Relaxed structures: Au2AgSn

In Au2AgSn, every Ag atom was replaced by Pd or Bi. Each began in the structure of Au2AgSn, and the atoms and the lattice relaxed within its symmetry.

Au2AgSn (P-6m2), relaxed in AM05 (Quantum ESPRESSO):
{"group": "P-6m2", "cell": {"a": 4.242, "c": 5.441}, "sites": [["Ag", "1f", "2/3", "1/3", 0.5], ["Au", "2g", 0, 0, 0.253], ["Sn", "1c", "1/3", "2/3", 0]]}

Au2AgSn (P-6m2), relaxed in PBE (CP2K):
{"group": "P-6m2", "cell": {"a": 4.368, "c": 5.489}, "sites": [["Ag", "1f", "2/3", "1/3", 0.5], ["Au", "2g", 0, 0, 0.2539], ["Sn", "1c", "1/3", "2/3", 0]]}

Au2PdSn (P-6m2), unstable to distortion according to a learned potential, relaxed in AM05 (Quantum ESPRESSO):
{"group": "P-6m2", "cell": {"a": 4.124, "c": 5.494}, "sites": [["Au", "2g", 0, 0, 0.2548], ["Pd", "1f", "2/3", "1/3", 0.5], ["Sn", "1c", "1/3", "2/3", 0]]}

Au2PdSn (P-6m2), unstable to distortion according to a learned potential, relaxed in PBE (CP2K):
{"group": "P-6m2", "cell": {"a": 4.232, "c": 5.568}, "sites": [["Au", "2g", 0, 0, 0.2557], ["Pd", "1f", "2/3", "1/3", 0.5], ["Sn", "1c", "1/3", "2/3", 0]]}

Au2BiSn (P-6m2), relaxed in AM05 (Quantum ESPRESSO):
{"group": "P-6m2", "cell": {"a": 4.465, "c": 5.554}, "sites": [["Au", "2g", 0, 0, 0.2452], ["Bi", "1f", "2/3", "1/3", 0.5], ["Sn", "1c", "1/3", "2/3", 0]]}

Au2BiSn (P-6m2), relaxed in PBE (CP2K):
{"group": "P-6m2", "cell": {"a": 4.567, "c": 5.644}, "sites": [["Au", "2g", 0, 0, 0.2458], ["Bi", "1f", "2/3", "1/3", 0.5], ["Sn", "1c", "1/3", "2/3", 0]]}
